InGa3N2As2 (Pm)

InGa3N2As2 was derived from In2NAs (Pmc21; itself made from InN by substitution) by replacing 75% of the In by Ga in an ordered pattern.

Method
VASP relaxed the cell in PBEsol, with PBE PAW potentials (N, Ga_d, As, In_d), a 520 eV cutoff, Gaussian smearing of 0.1 eV. A copy was also relaxed with the machine-learned potential PET-OMat-S.

Computing times, on virtual CPUs of a shared server
Method | k-points | One run
PBEsol (VASP) | 9×5×6 | 2.8 min on 2 CPUs
PET-OMat-S | n/a | under 1 s on 1 CPU
One run is the wall time to compute the 8-atom cell from scratch, at fixed geometry with those k-points, plus any analysis of its bands, orbitals and charges, which differs between methods.

The density of states is a broadened average over interpolated bands, and can be 20% or more from the value at the Fermi level itself.

Properties
Property | Method and value
Formation energy (eV/atom) | PBEsol gives −0.138, PET-OMat-S gives −0.106
Volume per atom (Å³) | PBEsol gives 17.40, PET-OMat-S gives 18.17
Bulk modulus (GPa) | PET-OMat-S gives 84
Density of states within 0.4 eV of E_F (states/eV per atom) | PBEsol gives 0.11

It has no band gap in PBEsol.

Stability
At 0 K, PET-OMat-S finds no imaginary vibration in a supercell of 64 atoms. Its PBEsol energy of mixing from In2NAs and Ga2NAs in the Pmc21 structure is +45 meV/atom.

Structure
The crystal is monoclinic (Pm). Its primitive cell in POSCAR format:
InGa3N2As2
1.0
3.5812 0 0
0 6.4048 -0.0817
0 -0.0766 6.0689
N As Ga In
2 2 3 1
Direct
0 0.3371 0.1355
0 0.6475 0.5961
0.5 0.8525 0.1383
0.5 0.1708 0.6318
0.5 0.7895 0.5284
0.5 0.2137 0.0371
0 0.3631 0.4601
0 0.6258 0.9527